NbMoSi3C5 (Cm)

NbMoSi3C5 was derived from Nb2Si3C5 (Imm2; itself made from SiC by substitution) by replacing 50% of the Nb by Mo in an ordered pattern.

Method
Our DFT code relaxed the cell in r2SCAN, with our DFT code's soft PAW datasets, plane waves to 500 eV, Gaussian smearing of 0.1 eV. A copy was also relaxed with PBEsol (our DFT code) and the machine-learned potential PET-MAD-S 1.6.

Computing times, on virtual CPUs of a shared Intel Xeon (Granite Rapids) server
Method | k-points | One run
r2SCAN (our DFT code) | 12×12×12 | 3.4 min on 6 CPUs
r2SCAN (VASP) | 12×12×12 | not given
PBEsol (our DFT code) | 12×12×12 | 5.1 min on 2 CPUs
r2SCAN+rVV10 (our DFT code) | 12×12×12 | 3 min on 4 CPUs
PET-MAD-S 1.6 | n/a | under 1 s on 1 CPU
One run is the wall time to compute the 10-atom cell from scratch, at fixed geometry with those k-points, plus any analysis of its bands, orbitals and charges, which differs between methods.

The formation energy's elemental references include diamond-cubic C. The density of states is a broadened average over interpolated bands, and can be 20% or more from the value at the Fermi level itself.

Properties
Property | Method and value
Formation energy (eV/atom) | r2SCAN gives 0.165, PBEsol gives 0.248, PET-MAD-S 1.6 gives 0.127
Volume per atom (Å³) | r2SCAN gives 11.64, PBEsol gives 11.55, PET-MAD-S 1.6 gives 11.61
Bulk modulus (GPa) | PET-MAD-S 1.6 gives 191
Density of states within 0.4 eV of E_F (states/eV per atom) | r2SCAN gives 0.46, PBEsol gives 0.52

It has no band gap in r2SCAN, and the states at the Fermi level are mainly Mo d and Nb d.

Stability
At 0 K, PET-MAD-S 1.6 finds it unstable, with imaginary vibration in a supercell of 40 atoms (down to 61i cm⁻¹). In r2SCAN it is unstable against its elements.

Structure
The crystal is monoclinic (Cm). Its primitive cell in extended XYZ format, in Å:
10
Lattice="1.5523 -8.0254 2.3481 1.5523 8.019 2.3266 -3.1047 0 0" pbc="T T T"
C -1.552 4.641 2.218
C 0 -0.008 4.649
C -1.552 -4.648 2.221
C 1.552 -1.597 2.547
C 1.552 1.587 2.499
Si 1.552 -3.248 3.493
Si 1.552 0.042 3.569
Si 1.552 3.199 3.474
Mo 0 1.678 1.049
Nb 0 -1.683 1.161